Crystal record: Ru6IrAg (P4/mmm)

The starting structure is that of Fe3Pt (P4/mmm), with Fe replaced by Ru and Pt replaced by equal parts of Ir and Ag in one ordered arrangement.

Method
The geometry is from r2SCAN (our DFT code, 500 eV cutoff) under symmetry constraints. Values from the hybrid HSE06 (our DFT code) follow a separate relaxation.

Computing times, on virtual CPUs of a shared AMD EPYC server
Method | k-points | One run
r2SCAN (our DFT code) | 11×11×5 | 67 s on 1 CPU
r2SCAN+rVV10 (VASP) | 11×11×5 | not given
HISS (our DFT code) | 9×9×4 | 69 s on 6 CPUs
HSE06 (our DFT code) | 9×9×4 | 55 s on 6 CPUs
One run is the wall time to compute the 8-atom cell from scratch, at fixed geometry with those k-points, plus any analysis of its bands, orbitals and charges, which differs between methods.

The resistivity is only the part that phonons cause in a perfect, ordered crystal, by the Boltzmann equation with harmonic phonons and no thermal expansion. In tests, half of 74 compounds measured 1.1 to 2 times r2SCAN's value, or 1.2 to 2.1 times PBEsol's, in part from their defects. A quarter measured more, carbides often several times as much, and a few about a third less than was computed. Spin-orbit coupling is left out, and can matter with Ir: in tests with Ta, W, Re, Ir and Pt, leaving it out put the resistivity 4 to 36% low. With a mean free path under about 3 nm a real metal's resistivity begins to saturate. That is left out, and may be why PBEsol puts titanium's and vanadium's about 25% high. Vanadium's is 60% high in r2SCAN, which makes its coupling too strong. The mean over directions is the inverse of the mean conductivity, and is near a polycrystal's value. HSE06 tends to make a metal's bands too wide and its moments too large, so a GGA is often nearer to measurement.

Properties
Property | r2SCAN | HSE06
Formation energy (eV/atom) | 0.304 | 0.364
Volume per atom (Å³) | 13.99 | 13.74
Resistivity from phonons at 300 K (mean over directions), in μΩ cm | 20.2 | n/a
Bulk modulus (GPa) | n/a | 314

It has no band gap in r2SCAN, and the states at the Fermi level are mainly Ru d. It has none in HISS or HSE06 either.

Stability
At 0 K, r2SCAN finds no imaginary vibration in a supercell of 256 atoms. In r2SCAN it is unstable against its elements.

Structure
The crystal is tetragonal (P4/mmm). Its primitive cell in fractional coordinates:
a, b, c = 3.818, 3.818, 7.681 Å; α, β, γ = 90°, 90°, 90°
Ru 0 0.5 0.7579
Ru 0.5 0 0.7579
Ru 0 0 0
Ru 0 0.5 0.2421
Ru 0.5 0 0.2421
Ru 0 0 0.5
Ag 0.5 0.5 0.5
Ir 0.5 0.5 0